Relaxed structures: Si2N2O

One point defect at a time was put into Si2N2O: N vacancy; O vacancy. The perfect cell has 40 atoms. Its lattice was held, and the atoms relaxed.

A neutral N vacancy in Si2N2O (Cmc21), 40-atom cell, spin-polarized, relaxed in PBE:
39
Lattice="0 5.5486 4.8967 0 -5.5486 4.8967 8.963 0 0" pbc="T T T"
N 2.049 -0.586 0.57
Si 7.425 0.81 1.403
O 0.067 1.157 1.362
Si 1.692 0.861 1.559
N 2.543 -2.108 2.938
N 6.383 -2.119 3.045
N 6.964 0.641 3.066
N 6.46 3.437 3.051
O 4.456 1.61 3.478
O 4.474 -3.995 3.6
O 8.888 -1.31 3.57
Si 1.51 -0.892 3.626
Si 2.87 2.029 3.6
Si 2.887 -3.608 3.771
Si 6.061 -3.648 3.818
Si 7.324 -0.883 3.816
Si 6.046 1.916 3.801
N 1.998 -0.615 5.304
N 2.438 2.141 5.306
N 2.466 -3.412 5.449
N 6.499 -3.492 5.498
N 6.993 -0.715 5.503
N 6.418 2.056 5.488
N 7.04 4.841 5.51
O 4.503 -1.632 5.948
O 8.938 1.149 5.941
O 4.496 3.902 5.922
Si 2.889 -1.87 6.137
Si 1.579 0.869 6.127
Si 2.9 3.614 6.142
Si 7.364 0.809 6.244
Si 6.068 3.585 6.244
Si 6.077 -1.973 6.257
N 2.544 -1.941 7.845
N 1.952 0.743 7.829
N 7.005 0.665 7.937
O 0.028 -1.138 8.481
Si 7.394 -0.85 8.711
Si 1.606 -0.733 8.674

A neutral O vacancy in Si2N2O (Cmc21), 40-atom cell, relaxed in PBE:
39
Lattice="0 5.5486 4.8967 0 -5.5486 4.8967 8.963 0 0" pbc="T T T"
O 0 0.972 1.043
Si 1.615 0.802 1.319
Si 7.348 0.802 1.319
N 2.597 -2.069 3.009
N 6.366 -2.069 3.009
N 1.954 0.691 3.015
N 7.009 0.691 3.015
O 0 -1.202 3.506
O 4.481 1.628 3.463
O 4.481 -3.984 3.564
Si 2.897 -3.608 3.778
Si 6.066 -3.608 3.778
Si 1.592 -0.845 3.757
Si 7.371 -0.845 3.757
Si 2.898 1.944 3.764
Si 6.065 1.944 3.764
N 2.476 -3.44 5.454
N 6.487 -3.44 5.454
N 1.953 -0.669 5.452
N 7.01 -0.669 5.452
N 2.595 2.095 5.467
N 6.368 2.095 5.467
N 2.17 4.873 5.455
N 6.793 4.873 5.455
O 4.481 -1.622 5.98
O 0 1.212 5.956
Si 2.883 -1.925 6.216
Si 6.08 -1.925 6.216
Si 1.592 0.866 6.214
Si 7.371 0.866 6.214
Si 3.145 3.604 6.231
Si 5.818 3.604 6.231
N 2.5 -2.085 7.9
N 6.463 -2.085 7.9
N 1.953 0.695 7.906
N 7.01 0.695 7.906
O 0 -1.144 8.603
Si 1.615 -0.829 8.704
Si 7.348 -0.829 8.704
